Relaxed structures: HfSnSe2Te2

Biaxial strain was applied to a sheet of HfSnSe2Te2 in its plane. Positive strain is tensile. Only the atoms relaxed in the strained cells.

A sheet of HfSnSe2Te2, relaxed in PBE (GPAW):
6
Lattice="7.0196 0 0 0 3.8768 0 0 0 16.3748" pbc="T T F"
Te 2.037 0 6.492
Te 6.051 1.938 6.556
Sn 3.578 1.938 8.125
Hf 7.017 0 8.61
Se 4.671 0 9.805
Se 1.215 1.938 9.906

A sheet of HfSnSe2Te2, -3% biaxial strain in its plane, relaxed in PBE (GPAW):
6
Lattice="6.809 0 0 0 3.7605 0 0 0 16.3748" pbc="T T F"
Te 1.994 0 6.428
Te 5.837 1.88 6.51
Sn 3.451 1.88 8.17
Hf 0.004 0 8.572
Se 4.542 0 9.868
Se 1.194 1.88 9.947

A sheet of HfSnSe2Te2, -1.5% biaxial strain in its plane, relaxed in PBE (GPAW):
6
Lattice="6.9143 0 0 0 3.8186 0 0 0 16.3748" pbc="T T F"
Te 2.014 0 6.459
Te 5.945 1.909 6.534
Sn 3.513 1.909 8.147
Hf 0.001 0 8.592
Se 4.606 0 9.836
Se 1.208 1.909 9.926

A sheet of HfSnSe2Te2, +1.5% biaxial strain in its plane, relaxed in PBE (GPAW):
6
Lattice="7.1249 0 0 0 3.9349 0 0 0 16.3748" pbc="T T F"
Te 2.068 0 6.531
Te 6.156 1.967 6.574
Sn 3.656 1.967 8.097
Hf 7.121 0 8.627
Se 4.732 0 9.773
Se 1.203 1.967 9.893

A sheet of HfSnSe2Te2, +3% biaxial strain in its plane, relaxed in PBE (GPAW):
6
Lattice="7.2302 0 0 0 3.9931 0 0 0 16.3748" pbc="T T F"
Te 2.116 0 6.6
Te 6.29 1.997 6.563
Sn 3.809 1.997 8.02
Hf 7.227 0 8.655
Se 4.776 0 9.724
Se 1.087 1.997 9.934
